Relaxed structures: MoGe2

In MoGe2, one Mo atom in 9 was replaced by Mn, Cd or Pb. All runs used one cell of 27 atoms, in which the atoms and the lattice relaxed.

Mn substituting for Mo in MoGe2 (I4/mmm), 1 in 9, spin-polarized, relaxed in r2SCAN:
{"group": "I4/mmm", "cell": {"a": 9.955, "c": 8.208}, "sites": [["Ge", "4e", 0, 0, 0.3397], ["Ge", "16m", 0.167, 0.167, 0.1602], ["Ge", "16n", 0, 0.3328, 0.3371], ["Mn", "2a", 0, 0, 0], ["Mo", "8h", 0.1664, 0.1664, 0.5], ["Mo", "8i", 0, 0.3356, 0]]}

Mn substituting for Mo in MoGe2 (I4/mmm), 1 in 9, spin-polarized, relaxed in PBEsol:
{"group": "I4/mmm", "cell": {"a": 9.851, "c": 8.176}, "sites": [["Ge", "4e", 0, 0, 0.3373], ["Ge", "16m", 0.1651, 0.1651, 0.1611], ["Ge", "16n", 0, 0.3331, 0.3373], ["Mn", "2a", 0, 0, 0], ["Mo", "8h", 0.1664, 0.1664, 0.5], ["Mo", "8i", 0, 0.3326, 0]]}

Mn substituting for Mo in MoGe2 (I4/mmm), 1 in 9, spin-polarized, relaxed in r2SCAN+rVV10:
{"group": "I4/mmm", "cell": {"a": 9.923, "c": 8.186}, "sites": [["Ge", "4e", 0, 0, 0.3394], ["Ge", "16m", 0.1667, 0.1667, 0.1603], ["Ge", "16n", 0, 0.3328, 0.3369], ["Mn", "2a", 0, 0, 0], ["Mo", "8h", 0.1664, 0.1664, 0.5], ["Mo", "8i", 0, 0.3356, 0]]}

Mn substituting for Mo in MoGe2 (I4/mmm), 1 in 9, spin-polarized, relaxed in HSE12:
{"group": "I4/mmm", "cell": {"a": 9.912, "c": 8.177}, "sites": [["Ge", "4e", 0, 0, 0.3413], ["Ge", "16m", 0.169, 0.169, 0.161], ["Ge", "16n", 0, 0.3328, 0.3375], ["Mn", "2a", 0, 0, 0], ["Mo", "8h", 0.1665, 0.1665, 0.5], ["Mo", "8i", 0, 0.335, 0]]}

Mn substituting for Mo in MoGe2 (I4/mmm), 1 in 9, spin-polarized, relaxed in HSE06:
{"group": "I4/mmm", "cell": {"a": 9.927, "c": 8.196}, "sites": [["Ge", "4e", 0, 0, 0.341], ["Ge", "16m", 0.1686, 0.1686, 0.1608], ["Ge", "16n", 0, 0.3327, 0.3374], ["Mn", "2a", 0, 0, 0], ["Mo", "8h", 0.1665, 0.1665, 0.5], ["Mo", "8i", 0, 0.3351, 0]]}

Cd substituting for Mo in MoGe2 (I4/mmm), 1 in 9, relaxed in r2SCAN:
{"group": "I4/mmm", "cell": {"a": 10.046, "c": 8.301}, "sites": [["Cd", "2a", 0, 0, 0], ["Ge", "4e", 0, 0, 0.3464], ["Ge", "16m", 0.1731, 0.1731, 0.1639], ["Ge", "16n", 0, 0.3329, 0.3373], ["Mo", "8h", 0.1666, 0.1666, 0.5], ["Mo", "8i", 0, 0.3359, 0]]}

Cd substituting for Mo in MoGe2 (I4/mmm), 1 in 9, relaxed in PBEsol:
{"group": "I4/mmm", "cell": {"a": 9.975, "c": 8.292}, "sites": [["Cd", "2a", 0, 0, 0], ["Ge", "4e", 0, 0, 0.3459], ["Ge", "16m", 0.1725, 0.1725, 0.1642], ["Ge", "16n", 0, 0.3329, 0.3371], ["Mo", "8h", 0.1668, 0.1668, 0.5], ["Mo", "8i", 0, 0.3359, 0]]}

Cd substituting for Mo in MoGe2 (I4/mmm), 1 in 9, relaxed in r2SCAN+rVV10:
{"group": "I4/mmm", "cell": {"a": 10.014, "c": 8.278}, "sites": [["Cd", "2a", 0, 0, 0], ["Ge", "4e", 0, 0, 0.3461], ["Ge", "16m", 0.1729, 0.1729, 0.1641], ["Ge", "16n", 0, 0.3329, 0.3371], ["Mo", "8h", 0.1666, 0.1666, 0.5], ["Mo", "8i", 0, 0.3358, 0]]}

Cd substituting for Mo in MoGe2 (I4/mmm), 1 in 9, relaxed in HSE12:
{"group": "I4/mmm", "cell": {"a": 9.975, "c": 8.25}, "sites": [["Cd", "2a", 0, 0, 0], ["Ge", "4e", 0, 0, 0.3463], ["Ge", "16m", 0.173, 0.173, 0.1638], ["Ge", "16n", 0, 0.333, 0.3375], ["Mo", "8h", 0.1668, 0.1668, 0.5], ["Mo", "8i", 0, 0.3356, 0]]}

Cd substituting for Mo in MoGe2 (I4/mmm), 1 in 9, relaxed in HSE06:
{"group": "I4/mmm", "cell": {"a": 9.996, "c": 8.275}, "sites": [["Cd", "2a", 0, 0, 0], ["Ge", "4e", 0, 0, 0.3463], ["Ge", "16m", 0.173, 0.173, 0.1638], ["Ge", "16n", 0, 0.3329, 0.3375], ["Mo", "8h", 0.1668, 0.1668, 0.5], ["Mo", "8i", 0, 0.3356, 0]]}

Pb substituting for Mo in MoGe2 (I4/mmm), 1 in 9, relaxed in r2SCAN:
{"group": "I4/mmm", "cell": {"a": 10.149, "c": 8.34}, "sites": [["Ge", "4e", 0, 0, 0.3502], ["Ge", "16m", 0.1768, 0.1768, 0.1643], ["Ge", "16n", 0, 0.3331, 0.3377], ["Mo", "8h", 0.1654, 0.1654, 0.5], ["Mo", "8i", 0, 0.338, 0], ["Pb", "2a", 0, 0, 0]]}

Pb substituting for Mo in MoGe2 (I4/mmm), 1 in 9, relaxed in PBEsol:
{"group": "I4/mmm", "cell": {"a": 10.074, "c": 8.329}, "sites": [["Ge", "4e", 0, 0, 0.3493], ["Ge", "16m", 0.1761, 0.1761, 0.1649], ["Ge", "16n", 0, 0.3331, 0.3376], ["Mo", "8h", 0.1657, 0.1657, 0.5], ["Mo", "8i", 0, 0.3377, 0], ["Pb", "2a", 0, 0, 0]]}

Pb substituting for Mo in MoGe2 (I4/mmm), 1 in 9, relaxed in r2SCAN+rVV10:
{"group": "I4/mmm", "cell": {"a": 10.115, "c": 8.317}, "sites": [["Ge", "4e", 0, 0, 0.3498], ["Ge", "16m", 0.1765, 0.1765, 0.1646], ["Ge", "16n", 0, 0.3331, 0.3375], ["Mo", "8h", 0.1655, 0.1655, 0.5], ["Mo", "8i", 0, 0.3378, 0], ["Pb", "2a", 0, 0, 0]]}

Pb substituting for Mo in MoGe2 (I4/mmm), 1 in 9, relaxed in HSE12:
{"group": "I4/mmm", "cell": {"a": 10.07, "c": 8.296}, "sites": [["Ge", "4e", 0, 0, 0.3495], ["Ge", "16m", 0.1765, 0.1765, 0.1644], ["Ge", "16n", 0, 0.3333, 0.3381], ["Mo", "8h", 0.1657, 0.1657, 0.5], ["Mo", "8i", 0, 0.3371, 0], ["Pb", "2a", 0, 0, 0]]}

Pb substituting for Mo in MoGe2 (I4/mmm), 1 in 9, relaxed in HSE06:
{"group": "I4/mmm", "cell": {"a": 10.092, "c": 8.318}, "sites": [["Ge", "4e", 0, 0, 0.3496], ["Ge", "16m", 0.1764, 0.1764, 0.1644], ["Ge", "16n", 0, 0.3332, 0.338], ["Mo", "8h", 0.1657, 0.1657, 0.5], ["Mo", "8i", 0, 0.3373, 0], ["Pb", "2a", 0, 0, 0]]}
